Relaxed structures: Rb2LiInF6

In Rb2LiInF6, every Li atom was replaced by Na or Ag. Each began in the structure of Rb2LiInF6, and the atoms and the lattice relaxed within its symmetry.

Rb2LiInF6 (Fm-3m), relaxed in HSE06 (our DFT code):
{"group": "Fm-3m", "cell": {"a": 8.463}, "sites": [["F", "24e", 0, 0, 0.2536], ["In", "4b", 0, 0, 0.5], ["Li", "4a", 0, 0, 0], ["Rb", "8c", 0.25, 0.25, 0.25]]}

Rb2LiInF6 (Fm-3m), relaxed in LDA (GPAW):
{"group": "Fm-3m", "cell": {"a": 8.189}, "sites": [["F", "24e", 0, 0, 0.2485], ["In", "4b", 0, 0, 0.5], ["Li", "4a", 0, 0, 0], ["Rb", "8c", 0.25, 0.25, 0.25]]}

Rb2LiInF6 (Fm-3m), relaxed in B1WC (VASP):
{"group": "Fm-3m", "cell": {"a": 8.355}, "sites": [["F", "24e", 0, 0, 0.2513], ["In", "4b", 0, 0, 0.5], ["Li", "4a", 0, 0, 0], ["Rb", "8c", 0.25, 0.25, 0.25]]}

Rb2LiInF6 (Fm-3m), relaxed in WC (SIESTA):
{"group": "Fm-3m", "cell": {"a": 8.406}, "sites": [["F", "24e", 0, 0, 0.2498], ["In", "4b", 0, 0, 0.5], ["Li", "4a", 0, 0, 0], ["Rb", "8c", 0.25, 0.25, 0.25]]}

Rb2NaInF6 (Fm-3m), relaxed in HSE06 (our DFT code):
{"group": "Fm-3m", "cell": {"a": 8.75}, "sites": [["F", "24e", 0, 0, 0.2625], ["In", "4b", 0, 0, 0.5], ["Na", "4a", 0, 0, 0], ["Rb", "8c", 0.25, 0.25, 0.25]]}

Rb2NaInF6 (Fm-3m), relaxed in WC (SIESTA):
{"group": "Fm-3m", "cell": {"a": 8.711}, "sites": [["F", "24e", 0, 0, 0.2593], ["In", "4b", 0, 0, 0.5], ["Na", "4a", 0, 0, 0], ["Rb", "8c", 0.25, 0.25, 0.25]]}

Rb2AgInF6 (Fm-3m), unstable to distortion according to a learned potential, relaxed in HSE06 (our DFT code):
{"group": "Fm-3m", "cell": {"a": 9.014}, "sites": [["Ag", "4a", 0, 0, 0], ["F", "24e", 0, 0, 0.2699], ["In", "4b", 0, 0, 0.5], ["Rb", "8c", 0.25, 0.25, 0.25]]}

Rb2AgInF6 (Fm-3m), unstable to distortion according to a learned potential, relaxed in LDA (GPAW):
{"group": "Fm-3m", "cell": {"a": 8.705}, "sites": [["Ag", "4a", 0, 0, 0], ["F", "24e", 0, 0, 0.2645], ["In", "4b", 0, 0, 0.5], ["Rb", "8c", 0.25, 0.25, 0.25]]}

Rb2AgInF6 (Fm-3m), unstable to distortion according to a learned potential, relaxed in B1WC (VASP):
{"group": "Fm-3m", "cell": {"a": 8.89}, "sites": [["Ag", "4a", 0, 0, 0], ["F", "24e", 0, 0, 0.2673], ["In", "4b", 0, 0, 0.5], ["Rb", "8c", 0.25, 0.25, 0.25]]}

Rb2AgInF6 (Fm-3m), unstable to distortion according to a learned potential, relaxed in WC (SIESTA):
{"group": "Fm-3m", "cell": {"a": 8.925}, "sites": [["Ag", "4a", 0, 0, 0], ["F", "24e", 0, 0, 0.2651], ["In", "4b", 0, 0, 0.5], ["Rb", "8c", 0.25, 0.25, 0.25]]}
